Relaxed structures: GeSb2Se4

In GeSb2Se4, every Se atom was replaced by S or Te. Each began in the structure of GeSb2Se4, and the atoms and the lattice relaxed within its symmetry.

GeSb2Se4 (I-4m2), unstable to distortion according to a learned potential, relaxed in AM05 (VASP):
{"group": "I-4m2", "cell": {"a": 5.655, "c": 11.17}, "sites": [["Ge", "2a", 0, 0, 0], ["Sb", "2b", 0, 0, 0.5], ["Sb", "2d", 0, 0.5, 0.75], ["Se", "4e", 0, 0, 0.2469], ["Se", "4f", 0, 0.5, 0.0032]]}

GeSb2Se4 (I-4m2), unstable to distortion according to a learned potential, relaxed in LDA (CP2K):
{"group": "I-4m2", "cell": {"a": 5.628, "c": 11.063}, "sites": [["Ge", "2a", 0, 0, 0], ["Sb", "2b", 0, 0, 0.5], ["Sb", "2d", 0, 0.5, 0.75], ["Se", "4e", 0, 0, 0.2455], ["Se", "4f", 0, 0.5, 0.005]]}

GeSb2S4 (I-4m2), unstable to distortion according to a learned potential, relaxed in AM05 (VASP):
{"group": "I-4m2", "cell": {"a": 5.421, "c": 10.734}, "sites": [["Ge", "2a", 0, 0, 0], ["S", "4e", 0, 0, 0.2479], ["S", "4f", 0, 0.5, 0.0009], ["Sb", "2b", 0, 0, 0.5], ["Sb", "2d", 0, 0.5, 0.75]]}

GeSb2Te4 (I-4m2), unstable to distortion according to a learned potential, relaxed in LDA (CP2K):
{"group": "I-4m2", "cell": {"a": 6.007, "c": 11.847}, "sites": [["Ge", "2a", 0, 0, 0], ["Sb", "2b", 0, 0, 0.5], ["Sb", "2d", 0, 0.5, 0.75], ["Te", "4e", 0, 0, 0.2449], ["Te", "4f", 0, 0.5, 0.006]]}

GeSb2S4 (I-4m2), held on the lattice of GeSb2Se4, relaxed in r2SCAN (our DFT code):
{"group": "I-4m2", "cell": {"a": 5.698, "c": 11.262}, "sites": [["Ge", "2a", 0, 0, 0], ["S", "4e", 0, 0, 0.2535], ["S", "4f", 0, 0.5, 0.5076], ["Sb", "2b", 0, 0, 0.5], ["Sb", "2d", 0, 0.5, 0.75]]}

GeSb2S4 (I-4m2), held on the lattice of GeSb2Se4, relaxed in LDA (CP2K):
{"group": "I-4m2", "cell": {"a": 5.628, "c": 11.063}, "sites": [["Ge", "2a", 0, 0, 0], ["S", "4e", 0, 0, 0.2502], ["S", "4f", 0, 0.5, 0.5052], ["Sb", "2b", 0, 0, 0.5], ["Sb", "2d", 0, 0.5, 0.75]]}
